Relaxed structures: Mn3SnC

Biaxial strain was applied to Mn3SnC in the (111) plane. Positive strain is tensile. Indices refer to the conventional cell of the ordered crystal (Pm-3m). The atoms and the rest of the lattice relaxed, so that the only stress is the imposed one.

Mn3SnC (Pm-3m), -2.4% biaxial strain in the (111) plane, spin-polarized, relaxed in PBEsol (VASP):
{"group": "R-3m", "cell": {"a": 5.303, "c": 6.79}, "sites": [["C", "3b", 0, 0, 0.5], ["Mn", "9e", 0, 0.5, 0], ["Sn", "3a", 0, 0, 0]]}

Mn3SnC (Pm-3m), -1.2% biaxial strain in the (111) plane, spin-polarized, relaxed in PBEsol (VASP):
{"group": "R-3m", "cell": {"a": 5.368, "c": 6.721}, "sites": [["C", "3b", 0, 0, 0.5], ["Mn", "9e", 0, 0.5, 0], ["Sn", "3a", 0, 0, 0]]}

Mn3SnC (Pm-3m), +1.2% biaxial strain in the (111) plane, spin-polarized, relaxed in PBEsol (VASP):
{"group": "R-3m", "cell": {"a": 5.499, "c": 6.59}, "sites": [["C", "3b", 0, 0, 0.5], ["Mn", "9e", 0, 0.5, 0], ["Sn", "3a", 0, 0, 0]]}

Mn3SnC (Pm-3m), +2.4% biaxial strain in the (111) plane, spin-polarized, relaxed in PBEsol (VASP):
{"group": "R-3m", "cell": {"a": 5.564, "c": 6.527}, "sites": [["C", "3b", 0, 0, 0.5], ["Mn", "9e", 0, 0.5, 0], ["Sn", "3a", 0, 0, 0]]}

Mn3SnC (Pm-3m), +2.4% biaxial strain in the (111) plane, other dimensions held, spin-polarized, relaxed in PBEsol (VASP):
{"group": "R-3m", "cell": {"a": 5.564, "c": 6.655}, "sites": [["C", "3b", 0, 0, 0.5], ["Mn", "9e", 0, 0.5, 0], ["Sn", "3a", 0, 0, 0]]}
